Crystal record: ScTiAg8 (P4/m)

This crystal was built from ZrAg4 (I4/m) by replacing 50% of the Zr by Sc in an ordered pattern, then replacing Zr by Ti.

How was it computed?
We optimised the atoms and lattice with plane-wave r2SCAN in our DFT code, keeping the symmetry. For comparison we relaxed it with PBEsol (our DFT code), the machine-learned potential MACE-MPA-0 and OFR2 (VASP).

Computing times, on virtual CPUs of a shared AMD EPYC server
Method | k-points | One run
r2SCAN (our DFT code) | 8×5×5 | 52 s on 1 CPU
PBEsol (our DFT code) | 8×5×5 | 45 s on 1 CPU
OFR2 (VASP) | 8×5×5 | not given
r2SCAN+SOC (our DFT code) | 8×5×5 | 88 s on 2 CPUs
MACE-MPA-0 | n/a | under 1 s on 1 CPU
One run is the wall time to compute the 10-atom cell from scratch, at fixed geometry with those k-points, plus any analysis of its bands, orbitals and charges, which differs between methods.

OFR2 is an orbital-free form of r2SCAN, made for metals, which takes the density's Laplacian in place of the kinetic energy density. The density of states is a broadened average over interpolated bands, and can be 20% or more from the value at the Fermi level itself.

What does the calculation predict?
Property | r2SCAN | PBEsol | MACE-MPA-0 | OFR2
Formation energy (eV/atom) | −0.073 | −0.125 | −0.057 | −0.093
Volume per atom (Å³) | 17.26 | 16.73 | 17.96 | 16.83
Bulk modulus (GPa) | n/a | 122 | 91 | n/a
Density of states at E_F (states/eV per atom) | 0.29 | 0.29 | n/a | 0.29
Shear modulus (GPa) | n/a | 48 | 32 | n/a
Debye temperature from elasticity (K) | n/a | 293 | 243 | n/a
Highest phonon at Γ (cm⁻¹) | 216 | 223 | 181 | n/a

It has no band gap in r2SCAN.

What is known of its stability?
At 0 K, r2SCAN finds no imaginary vibration at the zone centre.

Where are the atoms?
The crystal is tetragonal (P4/m). Its primitive cell in extended XYZ format, in Å:
10
Lattice="0 0 4.0159 -6.5556 0 0 0 -6.5556 0" pbc="T T T"
Sc 0 0 0
Ti -3.278 -3.278 2.008
Ag -3.931 -5.206 0
Ag -0.685 -1.983 2.008
Ag -5.87 -4.573 2.008
Ag -2.625 -1.349 0
Ag -5.206 -2.625 0
Ag -1.983 -5.87 2.008
Ag -4.573 -0.685 2.008
Ag -1.349 -3.931 0